Mg2Sb (I4/mmm)

Mg2Sb was built from Ca2Sb (I4mm) by replacing Ca by Mg.

Method
VASP relaxed the cell in PBEsol, with PBE PAW potentials (Mg, Sb), a 450 eV cutoff, Gaussian smearing of 0.1 eV. A copy was also relaxed with the machine-learned potential PET-OMAD-S.

Computing times, on virtual CPUs of a shared server
Method | k-points | One run
PBEsol (VASP) | 10×10×10 | 80 s on 1 CPU
r2SCAN (VASP) | 10×10×10 | 4.4 min on 2 CPUs
PET-OMAD-S | n/a | under 1 s on 1 CPU
One run is the wall time to compute the 6-atom cell from scratch, at fixed geometry with those k-points, plus any analysis of its bands, orbitals and charges, which differs between methods.

The density of states is a broadened average over interpolated bands, and can be 20% or more from the value at the Fermi level itself.

Structure
data_Mg2Sb
_symmetry_space_group_name_H-M 'I4/mmm'
_symmetry_Int_Tables_number 139
_cell_length_a 4.31
_cell_length_b 4.31
_cell_length_c 14.971
_cell_angle_alpha 90
_cell_angle_beta 90
_cell_angle_gamma 90
loop_
_atom_site_label
_atom_site_fract_x
_atom_site_fract_y
_atom_site_fract_z
Mg1 0 0 0.3355
Mg2 0 0.5 0
Sb1 0 0 0.1415

Properties
Formation energy (eV/atom): PBEsol gives −0.294, PET-OMAD-S gives −0.306
Volume per atom (Å³): PBEsol gives 23.17, PET-OMAD-S gives 23.13
Bulk modulus (GPa): PBEsol gives 49, PET-OMAD-S gives 46
Density of states at E_F (states/eV per atom): PBEsol gives 0.28
Shear modulus (GPa): PBEsol gives 16, PET-OMAD-S gives 17
Debye temperature from elasticity (K): PBEsol gives 229, PET-OMAD-S gives 239
Highest phonon at Γ (cm⁻¹): PBEsol gives 261, PET-OMAD-S gives 263

It has no band gap in PBEsol, and the states at the Fermi level are mainly Sb p and Mg s. Local-orbital vdW-DF2 in the program SIESTA disagrees on the volume per atom, giving 25.71 Å³. Local-orbital PBE in the program CP2K has no result, as it failed a test of convergence.

Stability
At 0 K, PBEsol finds no imaginary vibration at the zone centre, though PET-OMAD-S finds it unstable, with imaginary vibration in a supercell of 24 atoms (down to 65i cm⁻¹).